Relaxed structures: HfTi5N6

Films of HfTi5N6 with (100) faces were cut to different thicknesses. Each has the bulk's composition, and bare surfaces. The in-plane lattice was held at the bulk's, and all atoms relaxed.

HfTi5N6 (C2/m), relaxed in PBE:
{"group": "C2/m", "cell": {"a": 13.299, "b": 3.047, "c": 6.089, "beta": 103.28}, "sites": [["Hf", "2b", 0, 0.5, 0], ["N", "4i", 0.0003, 0, 0.2582], ["N", "4i", 0.1655, 0.5, 0.5829], ["N", "4i", 0.169, 0.5, 0.0845], ["Ti", "2d", 0, 0.5, 0.5], ["Ti", "4i", 0.171, 0, 0.8286], ["Ti", "4i", 0.1714, 0, 0.3425]]}

HfTi5N6 (C2/m), relaxed in r2SCAN:
{"group": "C2/m", "cell": {"a": 13.252, "b": 3.036, "c": 6.067, "beta": 103.29}, "sites": [["Hf", "2b", 0, 0.5, 0], ["N", "4i", 0.0003, 0, 0.2574], ["N", "4i", 0.1653, 0.5, 0.5829], ["N", "4i", 0.1687, 0.5, 0.0842], ["Ti", "2d", 0, 0.5, 0.5], ["Ti", "4i", 0.1712, 0, 0.8286], ["Ti", "4i", 0.1717, 0, 0.3427]]}

The (100) surface of HfTi5N6 (C2/m), 6.5 Å film, relaxed in PBE:
12
Lattice="6.0894 0 0 0 3.0473 0 0 0 17.4407" pbc="T T F"
N 1.514 0 6.499
N 4.559 0 6.471
Ti 0.019 1.524 6.691
Ti 3.009 1.524 6.691
Ti 1.514 0 8.72
Hf 4.559 0 8.72
N 0.046 1.524 8.72
N 2.983 1.524 8.72
Ti 0.019 1.524 10.75
Ti 3.009 1.524 10.75
N 1.514 0 10.942
N 4.559 0 10.97

The (100) surface of HfTi5N6 (C2/m), 6.5 Å film, relaxed in r2SCAN:
12
Lattice="6.0667 0 0 0 3.036 0 0 0 17.4407" pbc="T T F"
N 1.509 0 6.512
N 4.542 0 6.488
Ti 0.02 1.518 6.696
Ti 2.998 1.518 6.696
Ti 1.509 0 8.72
Hf 4.542 0 8.72
N 0.042 1.518 8.72
N 2.975 1.518 8.72
Ti 0.02 1.518 10.745
Ti 2.998 1.518 10.745
N 1.509 0 10.929
N 4.542 0 10.952

The (100) surface of HfTi5N6 (C2/m), 12.9 Å film, relaxed in PBE:
24
Lattice="6.0894 0 0 0 3.0473 0 0 0 23.9126" pbc="T T F"
N 1.51 0 6.522
N 4.552 0 6.506
Ti 0.02 1.524 6.695
Ti 3.001 1.524 6.691
Ti 1.508 0 8.747
N 0.039 1.524 8.721
N 2.98 1.524 8.718
Hf 4.555 0 8.755
N 1.511 0 10.91
N 4.556 0 10.945
Ti 0.033 1.524 10.883
Ti 2.989 1.524 10.897
Ti 1.465 0 13.03
Ti 4.599 0 13.015
N 3.031 1.524 12.968
N 6.077 1.524 13.003
N 1.459 0 15.191
N 4.607 0 15.195
Hf 3.033 1.524 15.158
Ti 6.08 1.524 15.165
Ti 1.478 0 17.217
Ti 4.587 0 17.222
N 3.036 1.524 17.407
N 6.078 1.524 17.39

The (100) surface of HfTi5N6 (C2/m), 12.9 Å film, relaxed in r2SCAN:
24
Lattice="6.0667 0 0 0 3.036 0 0 0 23.9126" pbc="T T F"
N 1.504 0 6.547
N 4.534 0 6.536
Ti 0.021 1.518 6.709
Ti 2.988 1.518 6.705
N 0.035 1.518 8.732
N 2.973 1.518 8.73
Ti 1.502 0 8.754
Hf 4.538 0 8.765
N 1.505 0 10.912
N 4.539 0 10.944
Ti 0.035 1.518 10.888
Ti 2.976 1.518 10.905
Ti 1.457 0 13.025
Ti 4.584 0 13.008
N 3.02 1.518 12.969
N 6.054 1.518 13
Hf 3.022 1.518 15.147
N 1.458 0 15.18
N 4.586 0 15.183
Ti 6.058 1.518 15.159
Ti 1.472 0 17.203
Ti 4.571 0 17.207
N 3.025 1.518 17.376
N 6.055 1.518 17.366

The (100) surface of HfTi5N6 (C2/m), 19.4 Å film, relaxed in PBE:
36
Lattice="6.0894 0 0 0 3.0473 0 0 0 30.3844" pbc="T T F"
N 1.51 0 6.508
N 4.557 0 6.493
Ti 0.021 1.524 6.667
Ti 3.003 1.524 6.666
Ti 1.514 0 8.713
Hf 4.554 0 8.738
N 0.04 1.524 8.717
N 2.982 1.524 8.716
N 1.509 0 10.88
N 4.553 0 10.924
Ti 0.028 1.524 10.922
Ti 2.988 1.524 10.917
Ti 1.463 0 12.997
Ti 4.595 0 12.993
N 3.027 1.524 12.995
N 6.074 1.524 13.036
N 1.458 0 15.19
N 4.599 0 15.195
Hf 3.029 1.524 15.192
Ti 6.073 1.524 15.192
N 6.073 1.524 17.348
Ti 1.462 0 17.391
Ti 4.594 0 17.387
N 3.03 1.524 17.39
N 1.504 0 19.46
N 4.548 0 19.504
Ti 3.069 1.524 19.468
Ti 6.029 1.524 19.462
Hf 1.503 0 21.646
Ti 4.543 0 21.671
N 3.075 1.524 21.668
N 6.017 1.524 21.667
Ti 3.054 1.524 23.719
Ti 6.037 1.524 23.717
N 1.5 0 23.892
N 4.547 0 23.877

The (100) surface of HfTi5N6 (C2/m), 19.4 Å film, relaxed in r2SCAN:
36
Lattice="6.0667 0 0 0 3.036 0 0 0 30.3844" pbc="T T F"
N 1.505 0 6.539
N 4.542 0 6.532
Ti 0.024 1.518 6.689
Ti 2.992 1.518 6.689
Ti 1.511 0 8.727
N 0.037 1.518 8.737
N 2.976 1.518 8.739
Hf 4.538 0 8.757
N 1.505 0 10.892
N 4.536 0 10.933
Ti 0.029 1.518 10.941
Ti 2.977 1.518 10.932
Ti 1.457 0 13.001
Ti 4.58 0 12.997
N 3.017 1.518 13.006
N 6.051 1.518 13.046
N 1.458 0 15.191
N 4.577 0 15.194
Hf 3.017 1.518 15.192
Ti 6.051 1.518 15.192
N 6.05 1.518 17.339
Ti 1.455 0 17.388
Ti 4.578 0 17.383
N 3.018 1.518 17.379
Ti 6.006 1.518 19.444
N 1.498 0 19.452
N 4.53 0 19.493
Ti 3.058 1.518 19.452
Hf 1.497 0 21.627
N 3.058 1.518 21.646
N 5.998 1.518 21.647
Ti 4.524 0 21.658
Ti 3.043 1.518 23.695
Ti 6.011 1.518 23.695
N 4.53 0 23.845
N 1.492 0 23.853
